Zr2TiMoZn2 (Cmmm)

Zr2TiMoZn2 was built from Ti3MoGa2 (Cmmm) by replacing Ga by Zn, then replacing 66.7% of the Ti by Zr in an ordered pattern.

How was it computed?
Structure relaxed by r2SCAN in a DFT program. Relaxed separately: PBEsol and the machine-learned potential SevenNet-0.

Computing times, on virtual CPUs of a shared AMD EPYC server
Method | k-points | One run
r2SCAN | 9×9×12 | 1.7 min on 1 CPU
PBEsol | 9×9×12 | 77 s on 1 CPU
r2SCAN+SOC | 9×9×12 | 2.6 min on 2 CPUs
SevenNet-0 | n/a | under 1 s on 1 CPU
One run is the wall time to compute the 6-atom cell from scratch, at fixed geometry with those k-points, plus any analysis of its bands, orbitals and charges, which differs between methods.

The density of states is a broadened average over interpolated bands, and can be 20% or more from the value at the Fermi level itself.

Where are the atoms?
Orthorhombic, Cmmm (No. 65), with a = 4.576 Å, b = 13.567 Å, c = 3.380 Å
Ti 2a (0, 0, 0)
Zr 4i (0, 0.3356, 0)
Zn 4j (0, 0.1529, 1/2)
Mo 2c (0, 1/2, 1/2)

What is known of its stability?
At 0 K, PBEsol finds no imaginary vibration at the zone centre.

What does the calculation predict?
Property | r2SCAN | PBEsol | SevenNet-0
Formation energy (eV/atom) | −0.233 | −0.220 | −0.266
Volume per atom (Å³) | 17.49 | 16.98 | 17.70
Bulk modulus (GPa) | 125 | 131 | 119
Density of states within 0.4 eV of E_F (states/eV per atom) | 0.80 | 0.83 | n/a
Shear modulus (GPa) | 49 | 49 | 20
Debye temperature from elasticity (K) | 336 | 335 | 218

It has no band gap in r2SCAN, and the states at the Fermi level are mainly Zr d and Ti d.